Relaxed structures: RuP

Films of RuP with (100) faces were cut to different thicknesses. Each has the bulk's composition, and bare surfaces. The in-plane lattice was held at the bulk's, and all atoms relaxed.

RuP (Pnma), relaxed in PBEsol (VASP):
{"group": "Pnma", "cell": {"a": 5.493, "b": 3.112, "c": 6.152}, "sites": [["P", "4c", 0.1901, 0.25, 0.4369], ["Ru", "4c", 0.0039, 0.75, 0.2052]]}

The (100) surface of RuP (Pnma), 5.5 Å film, relaxed in PBEsol (VASP):
8
Lattice="3.1121 0 0 0 6.1515 0 0 0 17.8308" pbc="T T F"
P 2.334 3.418 6.59
Ru 0.778 4.848 7.497
Ru 2.334 1.334 7.594
P 0.778 2.702 8.583
P 2.334 5.778 9.248
Ru 0.778 4.41 10.237
Ru 2.334 1.773 10.334
P 0.778 0.343 11.241

The (100) surface of RuP (Pnma), 8.2 Å film, relaxed in PBEsol (VASP):
12
Lattice="3.1121 0 0 0 6.1515 0 0 0 20.5761" pbc="T T F"
P 2.334 3.477 6.621
Ru 0.778 4.937 7.521
Ru 2.334 1.375 7.594
P 0.778 2.738 8.542
P 2.334 5.778 9.209
Ru 0.778 4.343 10.238
Ru 2.334 1.808 10.338
P 0.778 0.373 11.367
P 2.334 3.413 12.034
Ru 0.778 4.777 12.982
Ru 2.334 1.215 13.055
P 0.778 2.675 13.955

The (100) surface of RuP (Pnma), 11.0 Å film, relaxed in PBEsol (VASP):
16
Lattice="3.1121 0 0 0 6.1515 0 0 0 23.3213" pbc="T T F"
P 2.334 3.469 6.619
Ru 0.778 4.921 7.534
Ru 2.334 1.355 7.565
P 0.778 2.713 8.517
P 2.334 5.759 9.196
Ru 0.778 4.29 10.248
Ru 2.334 1.749 10.318
P 0.778 0.349 11.338
P 2.334 3.425 11.983
Ru 0.778 4.825 13.003
Ru 2.334 1.214 13.073
P 0.778 2.684 14.125
P 2.334 5.789 14.805
Ru 2.334 1.846 15.788
Ru 0.778 4.43 15.756
P 0.778 0.393 16.703
